Relaxed structures: TiHfNbC3

The amount of Zr in TiHfNbC3 was varied, by putting it in place of one Hf atom in cells of 54 and 24 atoms. In each cell the atoms and the lattice relaxed.

TiHfNbC3 (P3m1), relaxed in PBE (Quantum ESPRESSO):
{"group": "P3m1", "cell": {"a": 3.18, "c": 7.764}, "sites": [["C", "1a", 0, 0, 0.4926], ["C", "1b", "1/3", "2/3", 0.1621], ["C", "1c", "2/3", "1/3", 0.8446], ["Hf", "1b", "1/3", "2/3", 0.6715], ["Nb", "1c", "2/3", "1/3", 0.3257], ["Ti", "1a", 0, 0, 0.0035]]}

TiHfNbC3 (P3m1), relaxed in r2SCAN (VASP):
{"group": "P3m1", "cell": {"a": 3.175, "c": 7.755}, "sites": [["C", "1a", 0, 0, 0.4936], ["C", "1b", "1/3", "2/3", 0.1623], ["C", "1c", "2/3", "1/3", 0.8433], ["Hf", "1b", "1/3", "2/3", 0.6716], ["Nb", "1c", "2/3", "1/3", 0.3262], ["Ti", "1a", 0, 0, 0.0031]]}

Zr substituting for Hf in TiHfNbC3 (P3m1), 11.1% Zr, relaxed in PBE (Quantum ESPRESSO):
{"group": "R3m", "cell": {"a": 9.544, "c": 23.302}, "sites": [["C", "3a", 0, 0, 0.2762], ["C", "3a", 0, 0, 0.6096], ["C", "3a", 0, 0, 0.943], ["C", "9b", 0.1099, 0.555, 0.7194], ["C", "9b", 0.1111, 0.2222, 0.7198], ["C", "9b", 0.1111, 0.2222, 0.3864], ["C", "9b", 0.2216, 0.4432, 0.8374], ["C", "9b", 0.2222, 0.1111, 0.5037], ["C", "9b", 0.2222, 0.1111, 0.8371], ["C", "18c", 0, 0.3332, 0.6096], ["Hf", "3a", 0, 0, 0.446], ["Hf", "3a", 0, 0, 0.7794], ["Hf", "18c", 0, 0.3336, 0.1127], ["Nb", "9b", 0.2221, 0.1111, 0.3308], ["Nb", "9b", 0.2222, 0.4443, 0.6641], ["Nb", "9b", 0.2222, 0.1111, 0.6641], ["Ti", "9b", 0.1108, 0.5554, 0.8901], ["Ti", "9b", 0.111, 0.2221, 0.8901], ["Ti", "9b", 0.1111, 0.2222, 0.5567], ["Zr", "3a", 0, 0, 0.1128]]}

Zr substituting for Hf in TiHfNbC3 (P3m1), 25% Zr, relaxed in PBE (Quantum ESPRESSO):
{"group": "P3m1", "cell": {"a": 6.367, "c": 7.771}, "sites": [["C", "1a", 0, 0, 0.1621], ["C", "1b", "1/3", "2/3", 0.4926], ["C", "1c", "2/3", "1/3", 0.8445], ["C", "3d", 0.0001, 0.5, 0.1621], ["C", "3d", 0.1675, 0.3349, 0.8456], ["C", "3d", 0.3349, 0.1675, 0.4916], ["Hf", "3d", 0.5, 0, 0.6715], ["Nb", "1c", "2/3", "1/3", 0.3252], ["Nb", "3d", 0.1667, 0.3333, 0.3257], ["Ti", "1b", "1/3", "2/3", 0.0038], ["Ti", "3d", 0.3335, 0.1667, 0.0036], ["Zr", "1a", 0, 0, 0.6716]]}

Zr substituting for Hf in TiHfNbC3 (P3m1), 25% Zr, relaxed in r2SCAN (VASP):
{"group": "P3m1", "cell": {"a": 6.36, "c": 7.764}, "sites": [["C", "1a", 0, 0, 0.1624], ["C", "1b", "1/3", "2/3", 0.4935], ["C", "1c", "2/3", "1/3", 0.8433], ["C", "3d", 0.0001, 0.5, 0.1624], ["C", "3d", 0.1678, 0.3356, 0.8446], ["C", "3d", 0.3355, 0.1678, 0.4923], ["Hf", "3d", 0.5, 0, 0.6715], ["Nb", "1c", "2/3", "1/3", 0.3257], ["Nb", "3d", 0.1667, 0.3335, 0.326], ["Ti", "1b", "1/3", "2/3", 0.0033], ["Ti", "3d", 0.3336, 0.1668, 0.0033], ["Zr", "1a", 0, 0, 0.6716]]}
